Relaxed structures: ZnMoO4

In ZnMoO4, one Mo atom in 4 was replaced by Si or Rh. All runs used one cell of 24 atoms, in which the atoms and the lattice relaxed.

Si substituting for Mo in ZnMoO4 (P2/c), 1 in 4, spin-polarized, relaxed in HSE06 (VASP):
24
Lattice="-4.6425 0 -4.8224 4.6947 0 -4.855 4.6686 -5.724 -0.0163" pbc="T T T"
Mo 2.302 -3.883 -8.495
Zn 0.046 -1.198 -8.468
O 3.522 -4.918 -7.773
O 3.367 -2.236 -7.532
O 1.317 -3.411 -6.993
O 1.154 -0.669 -6.782
Zn 4.684 -4.621 -6.126
Mo 2.367 -1.727 -6.057
O -1.2 -0.871 -5.363
O 3.58 -0.669 -5.331
O -1.35 -3.422 -5.194
O 3.417 -3.411 -5.12
O 1.366 -2.236 -4.581
O 6.09 -2.208 -4.624
O 5.798 -5.014 -4.384
O 1.212 -4.918 -4.34
Mo 2.432 -3.883 -3.618
Zn 0.02 -1.106 -3.629
O 3.579 -5.014 -2.906
O 3.286 -2.208 -2.667
O 1.389 -3.422 -2.064
O 1.24 -0.871 -1.895
Zn 4.692 -4.621 -1.165
Si 2.341 -2.151 -1.218

Si substituting for Mo in ZnMoO4 (P2/c), 1 in 4, spin-polarized, relaxed in PBEsol (VASP):
24
Lattice="-4.5642 0 -4.8458 4.6098 0 -4.8724 4.587 -5.6539 -0.0133" pbc="T T T"
Mo 2.312 -3.835 -8.558
Zn 0.04 -1.09 -8.503
O 3.512 -4.909 -7.813
O 3.339 -2.22 -7.589
O 1.299 -3.386 -7.023
O 1.116 -0.659 -6.81
Zn 4.532 -4.689 -6.094
Mo 2.322 -1.756 -6.081
O -1.184 -0.81 -5.351
O 3.528 -0.659 -5.351
O -1.298 -3.37 -5.25
O 3.345 -3.386 -5.138
O 1.305 -2.22 -4.572
O 5.979 -2.148 -4.607
O 5.683 -4.958 -4.418
O 1.132 -4.909 -4.348
Mo 2.332 -3.835 -3.604
Zn 0.017 -1.026 -3.644
O 3.525 -4.958 -2.897
O 3.229 -2.148 -2.709
O 1.332 -3.37 -2.039
O 1.218 -0.81 -1.937
Zn 4.676 -4.689 -1.222
Si 2.299 -2.005 -1.221

Si substituting for Mo in ZnMoO4 (P2/c), 1 in 4, spin-polarized, relaxed in r2SCAN (VASP):
24
Lattice="-4.6183 0 -4.8565 4.6361 0 -4.8566 4.6272 -5.6843 0" pbc="T T T"
Mo 2.278 -3.865 -8.527
Zn 0.016 -1.121 -8.499
O 3.493 -4.924 -7.788
O 3.334 -2.227 -7.563
O 1.272 -3.399 -7.012
O 1.101 -0.653 -6.799
Zn 4.6 -4.642 -6.11
Mo 2.325 -1.729 -6.071
O -1.209 -0.846 -5.37
O 3.548 -0.653 -5.342
O -1.342 -3.399 -5.24
O 3.378 -3.399 -5.129
O 1.316 -2.227 -4.578
O 6.018 -2.158 -4.61
O 5.723 -4.994 -4.391
O 1.157 -4.924 -4.354
Mo 2.372 -3.865 -3.614
Zn 0.007 -1.057 -3.642
O 3.545 -4.994 -2.894
O 3.249 -2.158 -2.675
O 1.355 -3.399 -2.044
O 1.223 -0.846 -1.915
Zn 4.668 -4.642 -1.175
Si 2.316 -2.088 -1.214

Rh substituting for Mo in ZnMoO4 (P2/c), 1 in 4, spin-polarized, relaxed in HSE06 (VASP):
24
Lattice="-4.6355 0 -4.8851 4.7225 0 -4.9504 4.679 -5.7168 -0.0327" pbc="T T T"
Mo 2.321 -3.903 -8.61
Zn 0.076 -1.041 -8.606
O 3.571 -4.949 -7.908
O 3.398 -2.242 -7.654
O 1.37 -3.461 -7.084
O 1.196 -0.68 -6.885
Zn 4.73 -4.628 -6.239
Mo 2.394 -1.749 -6.163
O -1.156 -0.76 -5.385
O 3.592 -0.68 -5.442
O 3.418 -3.461 -5.243
O -1.307 -3.439 -5.193
O 1.39 -2.242 -4.673
O 6.038 -2.265 -4.579
O 5.834 -5.022 -4.481
O 1.217 -4.949 -4.419
Mo 2.466 -3.903 -3.717
Zn 0.033 -1.149 -3.688
O 3.589 -5.022 -2.961
O 3.386 -2.265 -2.863
O 1.372 -3.439 -2.183
O 1.221 -0.76 -1.992
Zn 4.694 -4.628 -1.203
Rh 2.35 -1.963 -1.246

Rh substituting for Mo in ZnMoO4 (P2/c), 1 in 4, spin-polarized, relaxed in PBEsol (VASP):
24
Lattice="-4.605 0 -4.8839 4.6721 0 -4.9307 4.6386 -5.6787 -0.0234" pbc="T T T"
Mo 2.327 -3.877 -8.593
Zn 0.059 -0.999 -8.588
O 3.562 -4.956 -7.878
O 3.374 -2.236 -7.665
O 1.339 -3.433 -7.058
O 1.166 -0.672 -6.886
Zn 4.647 -4.679 -6.177
Mo 2.361 -1.765 -6.146
O -1.11 -0.705 -5.37
O 3.557 -0.672 -5.406
O -1.276 -3.424 -5.205
O 3.384 -3.433 -5.233
O 1.348 -2.236 -4.627
O 5.977 -2.222 -4.564
O 5.768 -4.988 -4.474
O 1.16 -4.956 -4.413
Mo 2.396 -3.877 -3.698
Zn 0.025 -1.074 -3.681
O 3.56 -4.988 -2.934
O 3.351 -2.222 -2.844
O 1.326 -3.424 -2.156
O 1.16 -0.705 -1.991
Zn 4.681 -4.679 -1.231
Rh 2.328 -1.924 -1.239

Rh substituting for Mo in ZnMoO4 (P2/c), 1 in 4, spin-polarized, relaxed in r2SCAN (VASP):
24
Lattice="-4.6232 0 -4.8985 4.6852 0 -4.9405 4.6542 -5.6927 -0.021" pbc="T T T"
Mo 2.322 -3.898 -8.612
Zn 0.054 -1.009 -8.609
O 3.561 -4.965 -7.892
O 3.381 -2.235 -7.669
O 1.338 -3.448 -7.082
O 1.169 -0.667 -6.905
Zn 4.667 -4.674 -6.198
Mo 2.366 -1.75 -6.16
O -1.123 -0.712 -5.385
O 3.562 -0.667 -5.415
O -1.286 -3.435 -5.211
O 3.394 -3.448 -5.238
O 1.351 -2.235 -4.65
O 5.989 -2.231 -4.572
O 5.789 -5.007 -4.482
O 1.17 -4.965 -4.428
Mo 2.41 -3.898 -3.707
Zn 0.023 -1.091 -3.69
O 3.566 -5.007 -2.939
O 3.366 -2.231 -2.849
O 1.332 -3.435 -2.168
O 1.17 -0.712 -1.994
Zn 4.688 -4.674 -1.224
Rh 2.335 -1.923 -1.24
